Relaxed structures: Ca4MgAg5

In Ca4MgAg5, one Mg atom in 4 was replaced by Cd, In or Sn. All runs used one cell of 40 atoms, in which the atoms and the lattice relaxed.

Cd substituting for Mg in Ca4MgAg5 (P4/mmm), 1 in 4, relaxed in r2SCAN:
{"group": "I4/mmm", "cell": {"a": 7.248, "c": 36.029}, "sites": [["Ag", "8f", 0.25, 0.25, 0.25], ["Ag", "16m", 0.2475, 0.2475, 0.4597], ["Ag", "16m", 0.2479, 0.2479, 0.1458], ["Ca", "4e", 0, 0, 0.0927], ["Ca", "4e", 0, 0, 0.198], ["Ca", "4e", 0, 0, 0.3024], ["Ca", "4e", 0, 0, 0.4059], ["Ca", "8g", 0, 0.5, 0.0943], ["Ca", "8g", 0, 0.5, 0.198], ["Cd", "2a", 0, 0, 0], ["Mg", "2b", 0, 0, 0.5], ["Mg", "4c", 0, 0.5, 0]]}

Cd substituting for Mg in Ca4MgAg5 (P4/mmm), 1 in 4, relaxed in PBEsol:
{"group": "I4/mmm", "cell": {"a": 7.166, "c": 35.629}, "sites": [["Ag", "8f", 0.25, 0.25, 0.25], ["Ag", "16m", 0.2474, 0.2474, 0.4595], ["Ag", "16m", 0.2475, 0.2475, 0.1459], ["Ca", "4e", 0, 0, 0.0927], ["Ca", "4e", 0, 0, 0.1981], ["Ca", "4e", 0, 0, 0.3024], ["Ca", "4e", 0, 0, 0.4056], ["Ca", "8g", 0, 0.5, 0.0945], ["Ca", "8g", 0, 0.5, 0.198], ["Cd", "2a", 0, 0, 0], ["Mg", "2b", 0, 0, 0.5], ["Mg", "4c", 0, 0.5, 0]]}

In substituting for Mg in Ca4MgAg5 (P4/mmm), 1 in 4, relaxed in r2SCAN:
{"group": "I4/mmm", "cell": {"a": 7.244, "c": 36.153}, "sites": [["Ag", "8f", 0.25, 0.25, 0.25], ["Ag", "16m", 0.2452, 0.2452, 0.4594], ["Ag", "16m", 0.247, 0.247, 0.1459], ["Ca", "4e", 0, 0, 0.0928], ["Ca", "4e", 0, 0, 0.1983], ["Ca", "4e", 0, 0, 0.3023], ["Ca", "4e", 0, 0, 0.4053], ["Ca", "8g", 0, 0.5, 0.0945], ["Ca", "8g", 0, 0.5, 0.1981], ["In", "2a", 0, 0, 0], ["Mg", "2b", 0, 0, 0.5], ["Mg", "4c", 0, 0.5, 0]]}

In substituting for Mg in Ca4MgAg5 (P4/mmm), 1 in 4, relaxed in PBEsol:
{"group": "I4/mmm", "cell": {"a": 7.164, "c": 35.748}, "sites": [["Ag", "8f", 0.25, 0.25, 0.25], ["Ag", "16m", 0.2453, 0.2453, 0.4592], ["Ag", "16m", 0.247, 0.247, 0.146], ["Ca", "4e", 0, 0, 0.093], ["Ca", "4e", 0, 0, 0.1984], ["Ca", "4e", 0, 0, 0.3023], ["Ca", "4e", 0, 0, 0.4051], ["Ca", "8g", 0, 0.5, 0.0947], ["Ca", "8g", 0, 0.5, 0.1981], ["In", "2a", 0, 0, 0], ["Mg", "2b", 0, 0, 0.5], ["Mg", "4c", 0, 0.5, 0]]}

Sn substituting for Mg in Ca4MgAg5 (P4/mmm), 1 in 4, relaxed in r2SCAN:
{"group": "I4/mmm", "cell": {"a": 7.252, "c": 36.122}, "sites": [["Ag", "8f", 0.25, 0.25, 0.25], ["Ag", "16m", 0.242, 0.242, 0.4591], ["Ag", "16m", 0.2447, 0.2447, 0.1457], ["Ca", "4e", 0, 0, 0.0916], ["Ca", "4e", 0, 0, 0.1985], ["Ca", "4e", 0, 0, 0.3026], ["Ca", "4e", 0, 0, 0.4049], ["Ca", "8g", 0, 0.5, 0.0948], ["Ca", "8g", 0, 0.5, 0.1982], ["Mg", "2b", 0, 0, 0.5], ["Mg", "4c", 0, 0.5, 0], ["Sn", "2a", 0, 0, 0]]}

Sn substituting for Mg in Ca4MgAg5 (P4/mmm), 1 in 4, relaxed in PBEsol:
{"group": "I4/mmm", "cell": {"a": 7.169, "c": 35.737}, "sites": [["Ag", "8f", 0.25, 0.25, 0.25], ["Ag", "16m", 0.2427, 0.2427, 0.459], ["Ag", "16m", 0.2452, 0.2452, 0.1459], ["Ca", "4e", 0, 0, 0.0922], ["Ca", "4e", 0, 0, 0.1985], ["Ca", "4e", 0, 0, 0.3025], ["Ca", "4e", 0, 0, 0.4047], ["Ca", "8g", 0, 0.5, 0.0949], ["Ca", "8g", 0, 0.5, 0.1981], ["Mg", "2b", 0, 0, 0.5], ["Mg", "4c", 0, 0.5, 0], ["Sn", "2a", 0, 0, 0]]}
